Relaxed structures: MgS

In MgS, one Mg atom in 16 (site 2 of 2) was replaced by Ag or Hg. All runs used one cell of 32 atoms, in which the atoms and the lattice relaxed.

Ag substituting for Mg (site 2 of 2) in MgS (P63mc), 1 in 16, spin-polarized, relaxed in LDA (VASP):
{"group": "P3m1", "cell": {"a": 7.909, "c": 12.963}, "sites": [["Ag", "1a", 0, 0, 0.5033], ["Mg", "1a", 0, 0, 0.9976], ["Mg", "1b", "1/3", "2/3", 0.7505], ["Mg", "1c", "2/3", "1/3", 0.2493], ["Mg", "3d", 0, 0.5, 0.9994], ["Mg", "3d", 0.1664, 0.3327, 0.2485], ["Mg", "3d", 0.3332, 0.1666, 0.7512], ["Mg", "3d", 0.5012, 0.0024, 0.5012], ["S", "1a", 0, 0, 0.1855], ["S", "1a", 0, 0, 0.6926], ["S", "1b", "1/3", "2/3", 0.9376], ["S", "1c", "2/3", "1/3", 0.4367], ["S", "3d", 0.1678, 0.3356, 0.4358], ["S", "3d", 0.3345, 0.1672, 0.9382], ["S", "3d", 0.5, 0.0001, 0.6879], ["S", "3d", 0.5001, 0.0003, 0.1868]]}

Hg substituting for Mg (site 2 of 2) in MgS (P63mc), 1 in 16, relaxed in LDA (VASP):
{"group": "P3m1", "cell": {"a": 7.957, "c": 12.901}, "sites": [["Hg", "1a", 0, 0, 0.5024], ["Mg", "1a", 0, 0, 0.9978], ["Mg", "1b", "1/3", "2/3", 0.7497], ["Mg", "1c", "2/3", "1/3", 0.2489], ["Mg", "3d", 0.0002, 0.5001, 0.9989], ["Mg", "3d", 0.1666, 0.3332, 0.2478], ["Mg", "3d", 0.3366, 0.1683, 0.7512], ["Mg", "3d", 0.501, 0.002, 0.4995], ["S", "1a", 0, 0, 0.1866], ["S", "1a", 0, 0, 0.6979], ["S", "1b", "1/3", "2/3", 0.9379], ["S", "1c", "2/3", "1/3", 0.4375], ["S", "3d", 0.1718, 0.3436, 0.4356], ["S", "3d", 0.3342, 0.1671, 0.939], ["S", "3d", 0.5, 0, 0.688], ["S", "3d", 0.5002, 0.0004, 0.1871]]}
